Pt6Mn5Fe (C2/m)

This crystal was derived from NiFe (P2/m; itself made from Fe by substitution) by replacing 83.3% of the Fe by Mn in an ordered pattern, then replacing Ni by Pt.

How was it computed?
We optimised the atoms and lattice with plane-wave PBEsol in our DFT code, keeping the symmetry. We then ran BEEF-vdW (VASP) on the result. For comparison we relaxed it with the hybrid HSE06 (our DFT code) and the machine-learned potential MACE-MPA-0.

Computing times, on virtual CPUs of a shared AMD EPYC server
Method | k-points | One run
PBEsol (our DFT code) | 7×7×7 | 75 s on 4 CPUs
BEEF-vdW (VASP) | 7×7×7 | not given
HSE06 (our DFT code) | 7×7×7 | 3 min on 16 CPUs
MACE-MPA-0 | n/a | under 1 s on 1 CPU
PBEsol+DMFT (w2dynamics) | 8×8×8 | not given
One run is the wall time to compute the 12-atom cell from scratch, at fixed geometry with those k-points, plus any analysis of its bands, orbitals and charges, which differs between methods. DMFT's k-points and times are for primitive cells, which can have fewer atoms, and one run covers its bands and all the iterations of its loop.

The formation energy's elemental references include antiferromagnetic fcc Mn. HSE06 tends to make a metal's bands too wide and its moments too large, so a GGA is often nearer to measurement. BEEF-vdW is a GGA with nonlocal correlation for dispersion forces, fitted with surface chemistry in mind. The density of states is a broadened average over interpolated bands, and can be 20% or more from the value at the Fermi level itself. The spins were started parallel, and another order may lie lower.

Where are the atoms?
The crystal is monoclinic (C2/m). Its primitive cell in extended XYZ format, in Å:
12
Lattice="0 -5.5283 0 4.5716 -2.7641 0.0579 0.0828 2.7641 6.6211" pbc="T T T"
Mn 3.779 0.005 5.533
Mn 3.779 -2.769 5.533
Mn 0.041 1.382 3.311
Mn 0.876 -5.533 1.146
Mn 0.876 -2.759 1.146
Fe 0.041 -1.382 3.311
Pt 1.447 1.382 5.575
Pt 1.468 -1.382 5.565
Pt 2.327 0 3.339
Pt 2.327 -2.764 3.339
Pt 3.186 -4.146 1.114
Pt 3.207 -6.91 1.104

What does the calculation predict?
Property | Method and value
Formation energy (eV/atom) | MACE-MPA-0 gives −0.253
Spin moment per atom (μB) | HSE06 gives 2.25, BEEF-vdW gives 1.89
Volume per atom (Å³) | MACE-MPA-0 gives 14.88
Bulk modulus (GPa) | MACE-MPA-0 gives 160
Density of states within 0.4 eV of E_F (states/eV per atom) | HSE06 gives 0.30, BEEF-vdW gives 1.03

r2SCAN in our DFT code has no result, as it relaxes the crystal to another structure. Dynamical mean-field theory (PBEsol+DMFT in w2dynamics; U = 6.6 eV and J = 0.82 eV on Fe d; U = 6 eV and J = 0.76 eV on Mn d) describes the paramagnet at 600 K. Such results depend on U and J. The paramagnet is a bad metal, in which d electrons of Mn scatter too strongly to form quasiparticles, so it has no mass enhancement. It has unscreened d moments of up to 3.7 μB.

What is known of its stability?
At 0 K, MACE-MPA-0 finds no imaginary vibration in a supercell of 48 atoms.